Relaxed structures: Hf2P2S

One point defect at a time was put into Hf2P2S: S vacancy; Hf vacancy. The perfect cell has 30 atoms. Its lattice was held, and the atoms relaxed.

Hf2P2S (P-3m1), relaxed in PBE (Quantum ESPRESSO) (doubtful):
{"group": "P-3m1", "cell": {"a": 3.947, "c": 7.26}, "sites": [["Hf", "2d", "1/3", "2/3", 0.2376], ["P", "2d", "1/3", "2/3", 0.6063], ["S", "1a", 0, 0, 0]]}

A neutral S vacancy in Hf2P2S (P-3m1), 30-atom cell, relaxed in PBE (Quantum ESPRESSO) (doubtful):
{"group": "P-31m", "cell": {"a": 6.837, "c": 14.519}, "sites": [["Hf", "6k", 0, 0.3235, 0.6207], ["Hf", "6k", 0, 0.3714, 0.1149], ["P", "6k", 0, 0.3017, 0.8096], ["P", "6k", 0, 0.3451, 0.3017], ["S", "1b", 0, 0, 0.5], ["S", "2c", "1/3", "2/3", 0], ["S", "2d", "1/3", "2/3", 0.5]]}
